Crystal record: TaMo2 (P-3m1)

This crystal was derived from WMo2 (P-3m1; itself made from Mo by substitution) by replacing W by Ta.

How was it computed?
The geometry is from PBEsol (our DFT code, 420 eV cutoff) under symmetry constraints. Values from the machine-learned potential MACE-MPA-0 follow a separate relaxation.

Computing times, on virtual CPUs of a shared Intel Xeon (Granite Rapids) server
Method | k-points | One run
PBEsol (our DFT code) | 10×10×14 | 42 s on 1 CPU
MS2 (GPAW) | 10×10×14 | not given
MACE-MPA-0 | n/a | under 1 s on 1 CPU
One run is the wall time to compute the 3-atom cell from scratch, at fixed geometry with those k-points, plus any analysis of its bands, orbitals and charges, which differs between methods.

The density of states is a broadened average over interpolated bands, and can be 20% or more from the value at the Fermi level itself. The Fermi velocity is from interpolated bands, which at times puts it 10 to 20% too low.

Where are the atoms?
The crystal is trigonal (P-3m1). Its primitive cell in fractional coordinates:
a, b, c = 4.469, 4.469, 2.774 Å; α, β, γ = 90°, 90°, 120°
Mo 0.3333 0.6667 0.6588
Mo 0.6667 0.3333 0.3412
Ta 0 0 0

What is known of its stability?
At 0 K, PBEsol finds no imaginary vibration at the zone centre.

What does the calculation predict?
Formation energy (eV/atom): PBEsol gives −0.113, MACE-MPA-0 gives −0.114
Volume per atom (Å³): PBEsol gives 15.99, MACE-MPA-0 gives 16.44
Bulk modulus (GPa): PBEsol gives 258, MACE-MPA-0 gives 296
Density of states at E_F (states/eV per atom): PBEsol gives 0.50
Shear modulus (GPa): PBEsol gives 107, MACE-MPA-0 gives 99
Debye temperature from elasticity (K): PBEsol gives 381, MACE-MPA-0 gives 371
Highest phonon at Γ (cm⁻¹): PBEsol gives 232, MACE-MPA-0 gives 219
Mean Fermi velocity (10⁵ m/s): PBEsol gives 7.6

It has no band gap in PBEsol, and the states at the Fermi level are mainly Mo d and Ta d.